Relaxed structures: HgZn4STe4

In HgZn4STe4, every Zn atom was replaced by Be, Mg or Cd. Each began in the structure of HgZn4STe4, and the atoms and the lattice relaxed within its symmetry.

HgZn4STe4 (R3m), relaxed in SOGGA (VASP):
{"group": "R3m", "cell": {"a": 4.236, "c": 52.171}, "sites": [["Hg", "3a", 0, 0, 0.5005], ["S", "3a", 0, 0, 0.2517], ["Te", "3a", 0, 0, 0.0474], ["Te", "3a", 0, 0, 0.4479], ["Te", "3a", 0, 0, 0.6468], ["Te", "3a", 0, 0, 0.8577], ["Zn", "3a", 0, 0, 0.0974], ["Zn", "3a", 0, 0, 0.2959], ["Zn", "3a", 0, 0, 0.6967], ["Zn", "3a", 0, 0, 0.9079]]}

HgZn4STe4 (R3m), relaxed in HSEsol (our DFT code):
{"group": "R3m", "cell": {"a": 4.253, "c": 52.26}, "sites": [["Hg", "3a", 0, 0, 0.5007], ["S", "3a", 0, 0, 0.2516], ["Te", "3a", 0, 0, 0.0476], ["Te", "3a", 0, 0, 0.4482], ["Te", "3a", 0, 0, 0.6469], ["Te", "3a", 0, 0, 0.8572], ["Zn", "3a", 0, 0, 0.0977], ["Zn", "3a", 0, 0, 0.296], ["Zn", "3a", 0, 0, 0.6969], ["Zn", "3a", 0, 0, 0.9073]]}

HgZn4STe4 (R3m), relaxed in LDA (SIESTA):
{"group": "R3m", "cell": {"a": 4.247, "c": 52.47}, "sites": [["Hg", "3a", 0, 0, 0.4994], ["S", "3a", 0, 0, 0.7483], ["Te", "3a", 0, 0, 0.1421], ["Te", "3a", 0, 0, 0.3533], ["Te", "3a", 0, 0, 0.552], ["Te", "3a", 0, 0, 0.9527], ["Zn", "3a", 0, 0, 0.0918], ["Zn", "3a", 0, 0, 0.3034], ["Zn", "3a", 0, 0, 0.7042], ["Zn", "3a", 0, 0, 0.9029]]}

HgBe4STe4 (R3m), unstable to distortion according to a learned potential, relaxed in PBEsol (our DFT code):
{"group": "R3m", "cell": {"a": 3.969, "c": 49.596}, "sites": [["Be", "3a", 0, 0, 0.0945], ["Be", "3a", 0, 0, 0.2968], ["Be", "3a", 0, 0, 0.6959], ["Be", "3a", 0, 0, 0.9105], ["Hg", "3a", 0, 0, 0.4985], ["S", "3a", 0, 0, 0.255], ["Te", "3a", 0, 0, 0.0457], ["Te", "3a", 0, 0, 0.4438], ["Te", "3a", 0, 0, 0.6473], ["Te", "3a", 0, 0, 0.8621]]}

HgBe4STe4 (R3m), unstable to distortion according to a learned potential, relaxed in SOGGA (VASP):
{"group": "R3m", "cell": {"a": 3.957, "c": 49.49}, "sites": [["Be", "3a", 0, 0, 0.0945], ["Be", "3a", 0, 0, 0.2968], ["Be", "3a", 0, 0, 0.6959], ["Be", "3a", 0, 0, 0.9107], ["Hg", "3a", 0, 0, 0.4985], ["S", "3a", 0, 0, 0.2549], ["Te", "3a", 0, 0, 0.0457], ["Te", "3a", 0, 0, 0.4438], ["Te", "3a", 0, 0, 0.6473], ["Te", "3a", 0, 0, 0.8622]]}

HgBe4STe4 (R3m), unstable to distortion according to a learned potential, relaxed in r2SCAN+D3(BJ) (our DFT code):
{"group": "R3m", "cell": {"a": 3.979, "c": 49.777}, "sites": [["Be", "3a", 0, 0, 0.0944], ["Be", "3a", 0, 0, 0.2968], ["Be", "3a", 0, 0, 0.6959], ["Be", "3a", 0, 0, 0.9103], ["Hg", "3a", 0, 0, 0.4984], ["S", "3a", 0, 0, 0.2552], ["Te", "3a", 0, 0, 0.0457], ["Te", "3a", 0, 0, 0.4438], ["Te", "3a", 0, 0, 0.6474], ["Te", "3a", 0, 0, 0.8622]]}

HgBe4STe4 (R3m), unstable to distortion according to a learned potential, relaxed in HSEsol (our DFT code):
{"group": "R3m", "cell": {"a": 3.964, "c": 49.417}, "sites": [["Be", "3a", 0, 0, 0.0946], ["Be", "3a", 0, 0, 0.2968], ["Be", "3a", 0, 0, 0.6959], ["Be", "3a", 0, 0, 0.9102], ["Hg", "3a", 0, 0, 0.4987], ["S", "3a", 0, 0, 0.2549], ["Te", "3a", 0, 0, 0.0458], ["Te", "3a", 0, 0, 0.444], ["Te", "3a", 0, 0, 0.6473], ["Te", "3a", 0, 0, 0.8618]]}

HgBe4STe4 (R3m), unstable to distortion according to a learned potential, relaxed in HSE06 (our DFT code):
{"group": "R3m", "cell": {"a": 3.994, "c": 49.805}, "sites": [["Be", "3a", 0, 0, 0.0944], ["Be", "3a", 0, 0, 0.2968], ["Be", "3a", 0, 0, 0.6959], ["Be", "3a", 0, 0, 0.9103], ["Hg", "3a", 0, 0, 0.4987], ["S", "3a", 0, 0, 0.2551], ["Te", "3a", 0, 0, 0.0457], ["Te", "3a", 0, 0, 0.4438], ["Te", "3a", 0, 0, 0.6473], ["Te", "3a", 0, 0, 0.862]]}

HgMg4STe4 (R3m), relaxed in PBEsol (our DFT code):
{"group": "R3m", "cell": {"a": 4.458, "c": 54.494}, "sites": [["Hg", "3a", 0, 0, 0.5025], ["Mg", "3a", 0, 0, 0.1], ["Mg", "3a", 0, 0, 0.2941], ["Mg", "3a", 0, 0, 0.6971], ["Mg", "3a", 0, 0, 0.9062], ["S", "3a", 0, 0, 0.2494], ["Te", "3a", 0, 0, 0.0487], ["Te", "3a", 0, 0, 0.4511], ["Te", "3a", 0, 0, 0.646], ["Te", "3a", 0, 0, 0.855]]}

HgMg4STe4 (R3m), relaxed in SOGGA (VASP):
{"group": "R3m", "cell": {"a": 4.446, "c": 54.362}, "sites": [["Hg", "3a", 0, 0, 0.4974], ["Mg", "3a", 0, 0, 0.0937], ["Mg", "3a", 0, 0, 0.3029], ["Mg", "3a", 0, 0, 0.7061], ["Mg", "3a", 0, 0, 0.9], ["S", "3a", 0, 0, 0.7509], ["Te", "3a", 0, 0, 0.1449], ["Te", "3a", 0, 0, 0.3541], ["Te", "3a", 0, 0, 0.5487], ["Te", "3a", 0, 0, 0.9512]]}

HgMg4STe4 (R3m), relaxed in r2SCAN+D3(BJ) (our DFT code):
{"group": "R3m", "cell": {"a": 4.451, "c": 54.512}, "sites": [["Hg", "3a", 0, 0, 0.4979], ["Mg", "3a", 0, 0, 0.0937], ["Mg", "3a", 0, 0, 0.3029], ["Mg", "3a", 0, 0, 0.7057], ["Mg", "3a", 0, 0, 0.9003], ["S", "3a", 0, 0, 0.7503], ["Te", "3a", 0, 0, 0.1447], ["Te", "3a", 0, 0, 0.3539], ["Te", "3a", 0, 0, 0.5493], ["Te", "3a", 0, 0, 0.9514]]}

HgMg4STe4 (R3m), relaxed in HSEsol (our DFT code):
{"group": "R3m", "cell": {"a": 4.442, "c": 54.313}, "sites": [["Hg", "3a", 0, 0, 0.4976], ["Mg", "3a", 0, 0, 0.094], ["Mg", "3a", 0, 0, 0.3028], ["Mg", "3a", 0, 0, 0.7058], ["Mg", "3a", 0, 0, 0.9], ["S", "3a", 0, 0, 0.7505], ["Te", "3a", 0, 0, 0.1451], ["Te", "3a", 0, 0, 0.354], ["Te", "3a", 0, 0, 0.5489], ["Te", "3a", 0, 0, 0.9512]]}

HgMg4STe4 (R3m), relaxed in HSE06 (our DFT code):
{"group": "R3m", "cell": {"a": 4.478, "c": 54.784}, "sites": [["Hg", "3a", 0, 0, 0.4977], ["Mg", "3a", 0, 0, 0.0939], ["Mg", "3a", 0, 0, 0.3028], ["Mg", "3a", 0, 0, 0.7057], ["Mg", "3a", 0, 0, 0.9002], ["S", "3a", 0, 0, 0.7502], ["Te", "3a", 0, 0, 0.1449], ["Te", "3a", 0, 0, 0.3539], ["Te", "3a", 0, 0, 0.5492], ["Te", "3a", 0, 0, 0.9514]]}

HgCd4STe4 (R3m), relaxed in SOGGA (VASP):
{"group": "R3m", "cell": {"a": 4.487, "c": 54.897}, "sites": [["Cd", "3a", 0, 0, 0.0948], ["Cd", "3a", 0, 0, 0.3026], ["Cd", "3a", 0, 0, 0.7051], ["Cd", "3a", 0, 0, 0.9001], ["Hg", "3a", 0, 0, 0.4977], ["S", "3a", 0, 0, 0.751], ["Te", "3a", 0, 0, 0.146], ["Te", "3a", 0, 0, 0.3534], ["Te", "3a", 0, 0, 0.5485], ["Te", "3a", 0, 0, 0.9509]]}

HgCd4STe4 (R3m), relaxed in r2SCAN+D3(BJ) (our DFT code):
{"group": "R3m", "cell": {"a": 4.519, "c": 55.309}, "sites": [["Cd", "3a", 0, 0, 0.0949], ["Cd", "3a", 0, 0, 0.3026], ["Cd", "3a", 0, 0, 0.7051], ["Cd", "3a", 0, 0, 0.9], ["Hg", "3a", 0, 0, 0.4977], ["S", "3a", 0, 0, 0.7509], ["Te", "3a", 0, 0, 0.1459], ["Te", "3a", 0, 0, 0.3534], ["Te", "3a", 0, 0, 0.5485], ["Te", "3a", 0, 0, 0.9509]]}

HgCd4STe4 (R3m), relaxed in HSEsol (our DFT code):
{"group": "R3m", "cell": {"a": 4.489, "c": 54.959}, "sites": [["Cd", "3a", 0, 0, 0.0951], ["Cd", "3a", 0, 0, 0.3025], ["Cd", "3a", 0, 0, 0.705], ["Cd", "3a", 0, 0, 0.9], ["Hg", "3a", 0, 0, 0.4977], ["S", "3a", 0, 0, 0.7508], ["Te", "3a", 0, 0, 0.1462], ["Te", "3a", 0, 0, 0.3533], ["Te", "3a", 0, 0, 0.5485], ["Te", "3a", 0, 0, 0.9509]]}

HgCd4STe4 (R3m), held on the lattice of HgZn4STe4, relaxed in r2SCAN (our DFT code):
{"group": "R3m", "cell": {"a": 4.287, "c": 52.761}, "sites": [["Cd", "3a", 0, 0, 0.0998], ["Cd", "3a", 0, 0, 0.2939], ["Cd", "3a", 0, 0, 0.6968], ["Cd", "3a", 0, 0, 0.9066], ["Hg", "3a", 0, 0, 0.5025], ["S", "3a", 0, 0, 0.2477], ["Te", "3a", 0, 0, 0.0492], ["Te", "3a", 0, 0, 0.4519], ["Te", "3a", 0, 0, 0.6463], ["Te", "3a", 0, 0, 0.8553]]}

HgCd4STe4 (R3m), held on the lattice of HgZn4STe4, relaxed in PBEsol (our DFT code):
{"group": "R3m", "cell": {"a": 4.253, "c": 52.353}, "sites": [["Cd", "3a", 0, 0, 0.093], ["Cd", "3a", 0, 0, 0.3033], ["Cd", "3a", 0, 0, 0.7064], ["Cd", "3a", 0, 0, 0.9003], ["Hg", "3a", 0, 0, 0.4974], ["S", "3a", 0, 0, 0.7526], ["Te", "3a", 0, 0, 0.1444], ["Te", "3a", 0, 0, 0.3538], ["Te", "3a", 0, 0, 0.548], ["Te", "3a", 0, 0, 0.9509]]}

HgCd4STe4 (R3m), held on the lattice of HgZn4STe4, relaxed in SOGGA (VASP):
{"group": "R3m", "cell": {"a": 4.236, "c": 52.169}, "sites": [["Cd", "3a", 0, 0, 0.0927], ["Cd", "3a", 0, 0, 0.3034], ["Cd", "3a", 0, 0, 0.7067], ["Cd", "3a", 0, 0, 0.9002], ["Hg", "3a", 0, 0, 0.4972], ["S", "3a", 0, 0, 0.753], ["Te", "3a", 0, 0, 0.1442], ["Te", "3a", 0, 0, 0.3539], ["Te", "3a", 0, 0, 0.5479], ["Te", "3a", 0, 0, 0.9509]]}

HgCd4STe4 (R3m), held on the lattice of HgZn4STe4, relaxed in r2SCAN+D3(BJ) (our DFT code):
{"group": "R3m", "cell": {"a": 4.259, "c": 52.485}, "sites": [["Cd", "3a", 0, 0, 0.0997], ["Cd", "3a", 0, 0, 0.2936], ["Cd", "3a", 0, 0, 0.6967], ["Cd", "3a", 0, 0, 0.9069], ["Hg", "3a", 0, 0, 0.5026], ["S", "3a", 0, 0, 0.2475], ["Te", "3a", 0, 0, 0.0492], ["Te", "3a", 0, 0, 0.452], ["Te", "3a", 0, 0, 0.6462], ["Te", "3a", 0, 0, 0.8555]]}

HgCd4STe4 (R3m), held on the lattice of HgZn4STe4, relaxed in HSEsol (our DFT code):
{"group": "R3m", "cell": {"a": 4.253, "c": 52.259}, "sites": [["Cd", "3a", 0, 0, 0.0935], ["Cd", "3a", 0, 0, 0.3031], ["Cd", "3a", 0, 0, 0.706], ["Cd", "3a", 0, 0, 0.9002], ["Hg", "3a", 0, 0, 0.4974], ["S", "3a", 0, 0, 0.7523], ["Te", "3a", 0, 0, 0.1449], ["Te", "3a", 0, 0, 0.3537], ["Te", "3a", 0, 0, 0.5481], ["Te", "3a", 0, 0, 0.9508]]}

HgCd4STe4 (R3m), held on the lattice of HgZn4STe4, relaxed in HSE06 (our DFT code):
{"group": "R3m", "cell": {"a": 4.307, "c": 52.905}, "sites": [["Cd", "3a", 0, 0, 0.0999], ["Cd", "3a", 0, 0, 0.2942], ["Cd", "3a", 0, 0, 0.697], ["Cd", "3a", 0, 0, 0.9062], ["Hg", "3a", 0, 0, 0.5025], ["S", "3a", 0, 0, 0.248], ["Te", "3a", 0, 0, 0.0492], ["Te", "3a", 0, 0, 0.4519], ["Te", "3a", 0, 0, 0.6464], ["Te", "3a", 0, 0, 0.8549]]}
